Crystal record: Sn2SiGe7C10 (C2)

This crystal was modelled from SnSi4C5 (I-4m2; itself made from SiC by substitution) by replacing 87.5% of the Si by Ge in an ordered pattern.

How was it computed?
The geometry is from r2SCAN (VASP, 520 eV cutoff) under symmetry constraints. Single-point runs followed with mBJ (VASP).

Computing times, on virtual CPUs of a shared server
Method | k-points | One run
r2SCAN (VASP) | 4×4×4 | not given
r2SCAN (GPAW) | 4×4×4 | 10 min on 8 CPUs
mBJ (VASP) | 4×4×4 | not given
One run is the wall time to compute the 20-atom cell from scratch, at fixed geometry with those k-points, plus any analysis of its bands, orbitals and charges, which differs between methods.

The formation energy's elemental references include diamond-cubic C.

Where are the atoms?
data_Sn2SiGe7C10
_symmetry_space_group_name_H-M 'C2'
_symmetry_Int_Tables_number 5
_cell_length_a 4.637
_cell_length_b 23.319
_cell_length_c 4.636
_cell_angle_alpha 90
_cell_angle_beta 90
_cell_angle_gamma 90
loop_
_atom_site_label
_atom_site_fract_x
_atom_site_fract_y
_atom_site_fract_z
C1 0.2581 0.252 0.2419
C2 0.2488 0.1545 0.7485
C3 0.2498 0.0582 0.2491
C4 0.2486 0.441 0.2516
C5 0.2418 0.8443 0.2418
Ge1 0 0.1057 0.5
Ge2 0 0.6061 0
Ge3 0 0.8933 0.5
Ge4 0 0.3933 0
Ge5 0 0.2981 0.5
Si1 0 0.7981 0
Ge6 0 0.7031 0.5
Ge7 0 0.2031 0
Sn1 0 0.4999 0.5
Sn2 0 0.9993 0

What is known of its stability?
At 0 K, the machine-learned potential MACE-MPA-0 finds no imaginary vibration in a supercell of 80 atoms. In r2SCAN it is unstable against its elements.

What does the calculation predict?
Method | Band gap (eV) | Formation energy (eV/atom) | Volume per atom (Å³) | Harmonic-mean electron mass (m_e)
r2SCAN | 1.67 | 0.371 | 12.53 | 0.330
mBJ | 2.17 | n/a | n/a | n/a

In r2SCAN the gap is nearly direct in this ordered cell; the valence edge is mainly C p. The tight-binding model GFN1-xTB disagrees on the harmonic-mean electron mass, giving 0.518 m_e.